Relaxed structures: HfO2

In HfO2, one Hf atom in 8 was replaced by Nb or Sn. All runs used one cell of 24 atoms, in which the atoms and the lattice relaxed.

Nb substituting for Hf in HfO2 (P42/nmc), 1 in 8, spin-polarized, relaxed in r2SCAN (VASP):
{"group": "I-4m2", "cell": {"a": 7.124, "c": 10.303}, "sites": [["Hf", "2b", 0, 0, 0.5], ["Hf", "4f", 0, 0.5, 0.0015], ["Hf", "8h", 0.2494, 0.2506, 0.25], ["Nb", "2a", 0, 0, 0], ["O", "8i", 0, 0.2434, 0.9019], ["O", "8i", 0, 0.2442, 0.4], ["O", "8i", 0, 0.2605, 0.6508], ["O", "8i", 0, 0.2626, 0.1504]]}

Sn substituting for Hf in HfO2 (P42/nmc), 1 in 8, relaxed in r2SCAN (VASP) (doubtful):
{"group": "I-4m2", "cell": {"a": 7.131, "c": 10.364}, "sites": [["Hf", "2b", 0, 0, 0.5], ["Hf", "4f", 0, 0.5, 0.0024], ["Hf", "8h", 0.2497, 0.2503, 0.25], ["O", "8i", 0, 0.2416, 0.9011], ["O", "8i", 0, 0.2429, 0.4013], ["O", "8i", 0, 0.2636, 0.6516], ["O", "8i", 0, 0.2669, 0.1529], ["Sn", "2a", 0, 0, 0]]}

Sn substituting for Hf in HfO2 (P42/nmc), 1 in 8, relaxed in PBE (VASP):
{"group": "I-4m2", "cell": {"a": 7.188, "c": 10.486}, "sites": [["Hf", "2b", 0, 0, 0.5], ["Hf", "4f", 0, 0.5, 0.003], ["Hf", "8h", 0.2498, 0.2502, 0.25], ["O", "8i", 0, 0.243, 0.9019], ["O", "8i", 0, 0.2436, 0.4026], ["O", "8i", 0, 0.2622, 0.6528], ["O", "8i", 0, 0.2664, 0.1542], ["Sn", "2a", 0, 0, 0]]}
